Relaxed structures: W2SSe3

In W2SSe3, every W atom was replaced by Mo or Sn. Each began in the structure of W2SSe3, and the atoms and the lattice relaxed within its symmetry.

W2SSe3 (P3m1), relaxed in LDA (SIESTA):
{"group": "P3m1", "cell": {"a": 3.234, "c": 12.476}, "sites": [["S", "1a", 0, 0, 0.3797], ["Se", "1a", 0, 0, 0.1205], ["Se", "1c", "2/3", "1/3", 0.6107], ["Se", "1c", "2/3", "1/3", 0.8837], ["W", "1a", 0, 0, 0.7473], ["W", "1c", "2/3", "1/3", 0.2581]]}

Mo2SSe3 (P3m1), relaxed in PBE+D3(BJ) (GPAW):
{"group": "P3m1", "cell": {"a": 3.243, "c": 12.55}, "sites": [["Mo", "1a", 0, 0, 0.7476], ["Mo", "1c", "2/3", "1/3", 0.2573], ["S", "1a", 0, 0, 0.3784], ["Se", "1a", 0, 0, 0.1219], ["Se", "1c", "2/3", "1/3", 0.6131], ["Se", "1c", "2/3", "1/3", 0.8818]]}

Mo2SSe3 (P3m1), relaxed in LDA (SIESTA):
{"group": "P3m1", "cell": {"a": 3.233, "c": 12.477}, "sites": [["Mo", "1a", 0, 0, 0.7469], ["Mo", "1c", "2/3", "1/3", 0.2584], ["S", "1a", 0, 0, 0.3796], ["Se", "1a", 0, 0, 0.1214], ["Se", "1c", "2/3", "1/3", 0.611], ["Se", "1c", "2/3", "1/3", 0.8826]]}

Sn2SSe3 (P3m1), unstable to distortion according to a learned potential, relaxed in PBE+D3(BJ) (GPAW):
{"group": "P3m1", "cell": {"a": 3.769, "c": 11.515}, "sites": [["S", "1a", 0, 0, 0.3887], ["Se", "1a", 0, 0, 0.0976], ["Se", "1c", "2/3", "1/3", 0.6041], ["Se", "1c", "2/3", "1/3", 0.9057], ["Sn", "1a", 0, 0, 0.7513], ["Sn", "1c", "2/3", "1/3", 0.2526]]}

Sn2SSe3 (P3m1), unstable to distortion according to a learned potential, relaxed in LDA (SIESTA):
{"group": "P3m1", "cell": {"a": 3.784, "c": 11.263}, "sites": [["S", "1a", 0, 0, 0.3968], ["Se", "1a", 0, 0, 0.0969], ["Se", "1c", "2/3", "1/3", 0.5959], ["Se", "1c", "2/3", "1/3", 0.9063], ["Sn", "1a", 0, 0, 0.748], ["Sn", "1c", "2/3", "1/3", 0.2562]]}

Sn2SSe3 (P3m1), held on the lattice of W2SSe3, relaxed in PBE+D3(BJ) (GPAW):
{"group": "P3m1", "cell": {"a": 3.245, "c": 12.616}, "sites": [["S", "1a", 0, 0, 0.398], ["Se", "1a", 0, 0, 0.0865], ["Se", "1c", "2/3", "1/3", 0.5812], ["Se", "1c", "2/3", "1/3", 0.9257], ["Sn", "1a", 0, 0, 0.7466], ["Sn", "1c", "2/3", "1/3", 0.262]]}

Sn2SSe3 (P3m1), held on the lattice of W2SSe3, relaxed in LDA (SIESTA):
{"group": "P3m1", "cell": {"a": 3.234, "c": 12.477}, "sites": [["S", "1a", 0, 0, 0.4051], ["Se", "1a", 0, 0, 0.0909], ["Se", "1c", "2/3", "1/3", 0.5749], ["Se", "1c", "2/3", "1/3", 0.9203], ["Sn", "1a", 0, 0, 0.7454], ["Sn", "1c", "2/3", "1/3", 0.2635]]}
